Trigonal Pb7Ge9 from first principles

Pb7Ge9 was derived from Sn7Ge9 (P3m1; itself made from Ge by substitution) by replacing Sn by Pb.

The geometry is from r2SCAN (500 eV cutoff) under symmetry constraints. Values from the hybrid HSE06 follow a separate relaxation.

Computing times, on virtual CPUs of a shared Intel Xeon server
Method | k-points | One run
r2SCAN | 8×8×1 | 2.6 min on 1 CPU
HSE06 | 8×8×1 | 2.5 min on 8 CPUs
HISS+SOC | 8×8×1 | 12 min on 16 CPUs
One run is the wall time to compute the 16-atom cell from scratch, at fixed geometry with those k-points, plus any analysis of its bands, orbitals and charges, which differs between methods.

A machine-learned potential finds that this structure, once disturbed, distorts and gains at least 7 meV per atom. HSE06 tends to make a metal's bands too wide and its moments too large, so a GGA is often nearer to measurement. The density of states is a broadened average over interpolated bands, and can be 20% or more from the value at the Fermi level itself.

data_Pb7Ge9
_symmetry_space_group_name_H-M 'P3m1'
_symmetry_Int_Tables_number 156
_cell_length_a 4.385
_cell_length_b 4.385
_cell_length_c 29.395
_cell_angle_alpha 90
_cell_angle_beta 90
_cell_angle_gamma 120
loop_
_atom_site_label
_atom_site_fract_x
_atom_site_fract_y
_atom_site_fract_z
Ge1 0.3333 0.6667 0.0178
Ge2 0 0 0.1445
Ge3 0 0 0.2283
Ge4 0 0 0.3971
Ge5 0 0 0.4817
Ge6 0.3333 0.6667 0.5051
Ge7 0 0 0.7416
Ge8 0.3333 0.6667 0.7648
Ge9 0 0 0.8916
Pb1 0.3333 0.6667 0.1109
Pb2 0.3333 0.6667 0.2622
Pb3 0.3333 0.6667 0.3643
Pb4 0 0 0.6477
Pb5 0.3333 0.6667 0.5985
Pb6 0.3333 0.6667 0.8591
Pb7 0 0 0.985

Property | Method and value
Formation energy (eV/atom) | r2SCAN gives 0.260, HSE06 gives 0.291
Volume per atom (Å³) | r2SCAN gives 30.59, HSE06 gives 30.48
Density of states within 0.4 eV of E_F (states/eV per atom) | r2SCAN gives 0.24, HSE06 gives 0.18
Highest phonon at Γ (cm⁻¹) | r2SCAN gives 242, HSE06 gives 249

It has no band gap in r2SCAN, and the states at the Fermi level are mainly Ge p and Pb p. It has none in HSE06 or HISS+SOC either.

At 0 K, r2SCAN finds no imaginary vibration at the zone centre, though the machine-learned potential PET-OMAD-S finds a vibration that is very soft or unstable. In r2SCAN it is unstable against its elements.